Relaxed structures: ZrTe5

Sheets with different numbers of (010) layers were taken from layered ZrTe5, stacked as in the bulk. Each sheet stands free in vacuum, and its atoms and in-plane lattice relaxed.

A sheet of ZrTe5 (Cmcm), 1 layer, relaxed in PBE+D3(BJ) (VASP):
12
Lattice="13.6122 0 0 0 3.996 0 0 0 18.2531" pbc="T T F"
Te 8.818 0 6.492
Te 11.6 0 6.492
Te 3.403 1.998 7.851
Zr 10.209 1.998 8.161
Te 0.897 0 8.527
Te 5.909 0 8.527
Te 7.703 1.998 9.726
Te 12.715 1.998 9.726
Zr 3.403 0 10.092
Te 10.209 0 10.402
Te 2.012 1.998 11.761
Te 4.794 1.998 11.761

A sheet of ZrTe5 (Cmcm), 2 layers, relaxed in PBE+D3(BJ) (VASP):
24
Lattice="13.575 0 0 0 3.9792 0 0 0 25.4124" pbc="T T F"
Te 8.785 0 6.48
Te 11.577 0 6.48
Te 3.394 1.99 7.845
Zr 10.181 1.99 8.14
Te 0.898 0 8.518
Te 5.89 0 8.518
Te 7.681 1.99 9.72
Te 12.681 1.99 9.72
Zr 3.394 0 10.1
Te 10.181 0 10.39
Te 1.991 1.99 11.754
Te 4.797 1.99 11.754
Te 8.778 1.99 13.659
Te 11.584 1.99 13.659
Te 3.394 0 15.023
Zr 10.181 0 15.313
Te 0.894 1.99 15.693
Te 5.894 1.99 15.693
Te 7.685 0 16.895
Te 12.677 0 16.895
Zr 3.394 1.99 17.272
Te 10.181 1.99 17.567
Te 1.998 0 18.933
Te 4.79 0 18.933
